Relaxed structures: TlAsGe2N4

In TlAsGe2N4 at 4 GPa, every Ge atom was replaced by Si, Sn or Pb. Each began in the structure of TlAsGe2N4, and the atoms and the lattice relaxed at 4 GPa within its symmetry.

TlAsSi2N4 (I-4), at 4 GPa, relaxed in PBEsol (VASP):
{"group": "I-4", "cell": {"a": 4.939, "c": 8.035}, "sites": [["As", "2b", 0, 0, 0.5], ["N", "8g", 0.1375, 0.7378, 0.116], ["Si", "2a", 0, 0, 0], ["Si", "2c", 0, 0.5, 0.25], ["Tl", "2d", 0, 0.5, 0.75]]}

TlAsSn2N4 (I-4), at 4 GPa, relaxed in PBEsol (VASP):
{"group": "I-4", "cell": {"a": 5.901, "c": 6.986}, "sites": [["As", "2b", 0, 0, 0.5], ["N", "8g", 0.1484, 0.2178, 0.366], ["Sn", "2a", 0, 0, 0], ["Sn", "2c", 0, 0.5, 0.25], ["Tl", "2d", 0, 0.5, 0.75]]}

TlAsPb2N4 (I-4), at 4 GPa, relaxed in PBEsol (VASP):
{"group": "I-4", "cell": {"a": 5.954, "c": 7.053}, "sites": [["As", "2b", 0, 0, 0.5], ["N", "8g", 0.1707, 0.8023, 0.6343], ["Pb", "2a", 0, 0, 0], ["Pb", "2c", 0, 0.5, 0.25], ["Tl", "2d", 0, 0.5, 0.75]]}
